Relaxed structures: Ti2Nb3N5

In Ti2Nb3N5, every Ti atom was replaced by Zr or Ru. Each began in the structure of Ti2Nb3N5, and the atoms and the lattice relaxed within its symmetry.

Ti2Nb3N5 (R-3m), unstable to distortion according to a learned potential, relaxed in r2SCAN:
{"group": "R-3m", "cell": {"a": 3.049, "c": 38.115}, "sites": [["N", "3b", 0, 0, 0.5], ["N", "6c", 0, 0, 0.0969], ["N", "6c", 0, 0, 0.2981], ["Nb", "3a", 0, 0, 0], ["Nb", "6c", 0, 0, 0.2018], ["Ti", "6c", 0, 0, 0.3998]]}

Zr2Nb3N5 (R-3m), unstable to distortion according to a learned potential, relaxed in r2SCAN:
{"group": "R-3m", "cell": {"a": 3.17, "c": 38.703}, "sites": [["N", "3b", 0, 0, 0.5], ["N", "6c", 0, 0, 0.1015], ["N", "6c", 0, 0, 0.3001], ["Nb", "3a", 0, 0, 0], ["Nb", "6c", 0, 0, 0.1994], ["Zr", "6c", 0, 0, 0.4005]]}

Zr2Nb3N5 (R-3m), held on the lattice of Ti2Nb3N5, relaxed in r2SCAN:
{"group": "R-3m", "cell": {"a": 3.049, "c": 38.109}, "sites": [["N", "3b", 0, 0, 0.5], ["N", "6c", 0, 0, 0.1015], ["N", "6c", 0, 0, 0.3003], ["Nb", "3a", 0, 0, 0], ["Nb", "6c", 0, 0, 0.1995], ["Zr", "6c", 0, 0, 0.4005]]}

Zr2Nb3N5 (R-3m), held on the lattice of Ti2Nb3N5, relaxed in PBE:
{"group": "R-3m", "cell": {"a": 3.062, "c": 38.116}, "sites": [["N", "3b", 0, 0, 0.5], ["N", "6c", 0, 0, 0.1016], ["N", "6c", 0, 0, 0.3005], ["Nb", "3a", 0, 0, 0], ["Nb", "6c", 0, 0, 0.1994], ["Zr", "6c", 0, 0, 0.4005]]}
